Relaxed structures: CoNi2Cu

One point defect at a time was put into CoNi2Cu: Ni vacancy (site 1 of 2); Cu-on-Ni antisite (site 1 of 2). The perfect cell has 36 atoms. Its lattice was held, and the atoms relaxed.

CoNi2Cu (I-4m2), spin-polarized, relaxed in r2SCAN:
{"group": "I-4m2", "cell": {"a": 3.456, "c": 7.248}, "sites": [["Co", "2a", 0, 0, 0], ["Cu", "2c", 0, 0.5, 0.25], ["Ni", "2b", 0, 0, 0.5], ["Ni", "2d", 0, 0.5, 0.75]]}

A neutral Ni vacancy (site 1 of 2) in CoNi2Cu (I-4m2), 36-atom cell, spin-polarized, relaxed in PBEsol:
{"group": "I-4m2", "cell": {"a": 10.391, "c": 7.076}, "sites": [["Co", "2a", 0, 0, 0], ["Co", "8g", 0.1662, 0.1662, 0.5], ["Co", "8i", 0, 0.3327, 0.0001], ["Cu", "2c", 0, 0.5, 0.25], ["Cu", "8h", 0.1666, 0.3334, 0.75], ["Cu", "8i", 0, 0.1638, 0.2537], ["Ni", "2d", 0, 0.5, 0.75], ["Ni", "8g", 0.167, 0.167, 0], ["Ni", "8h", 0.1666, 0.3334, 0.25], ["Ni", "8i", 0, 0.1653, 0.7472], ["Ni", "8i", 0, 0.3325, 0.4994]]}

A neutral Ni vacancy (site 1 of 2) in CoNi2Cu (I-4m2), 36-atom cell, spin-polarized, relaxed in r2SCAN:
{"group": "I-4m2", "cell": {"a": 10.368, "c": 7.248}, "sites": [["Co", "2a", 0, 0, 0], ["Co", "8g", 0.1658, 0.1658, 0.5], ["Co", "8i", 0, 0.3329, 0.0001], ["Cu", "2c", 0, 0.5, 0.25], ["Cu", "8h", 0.1666, 0.3334, 0.75], ["Cu", "8i", 0, 0.1647, 0.2521], ["Ni", "2d", 0, 0.5, 0.75], ["Ni", "8g", 0.1667, 0.1667, 0], ["Ni", "8h", 0.1662, 0.3338, 0.25], ["Ni", "8i", 0, 0.1648, 0.7456], ["Ni", "8i", 0, 0.3328, 0.4992]]}

A neutral Cu-on-Ni antisite (site 1 of 2) in CoNi2Cu (I-4m2), 36-atom cell, spin-polarized, relaxed in PBEsol:
{"group": "I-4m2", "cell": {"a": 10.391, "c": 7.076}, "sites": [["Co", "2a", 0, 0, 0], ["Co", "8g", 0.1688, 0.1688, 0.5], ["Co", "8i", 0, 0.3336, 0], ["Cu", "2b", 0, 0, 0.5], ["Cu", "2c", 0, 0.5, 0.25], ["Cu", "8h", 0.1665, 0.3335, 0.75], ["Cu", "8i", 0, 0.1667, 0.2503], ["Ni", "2d", 0, 0.5, 0.75], ["Ni", "8g", 0.1665, 0.1665, 0], ["Ni", "8h", 0.1666, 0.3334, 0.25], ["Ni", "8i", 0, 0.1673, 0.7507], ["Ni", "8i", 0, 0.3331, 0.4999]]}

A neutral Cu-on-Ni antisite (site 1 of 2) in CoNi2Cu (I-4m2), 36-atom cell, spin-polarized, relaxed in r2SCAN:
{"group": "I-4m2", "cell": {"a": 10.368, "c": 7.248}, "sites": [["Co", "2a", 0, 0, 0], ["Co", "8g", 0.1694, 0.1694, 0.5], ["Co", "8i", 0, 0.3335, 0.0002], ["Cu", "2b", 0, 0, 0.5], ["Cu", "2c", 0, 0.5, 0.25], ["Cu", "8h", 0.1665, 0.3335, 0.75], ["Cu", "8i", 0, 0.1666, 0.2505], ["Ni", "2d", 0, 0.5, 0.75], ["Ni", "8g", 0.1663, 0.1663, 0], ["Ni", "8h", 0.1662, 0.3338, 0.25], ["Ni", "8i", 0, 0.1669, 0.7497], ["Ni", "8i", 0, 0.3332, 0.4999]]}
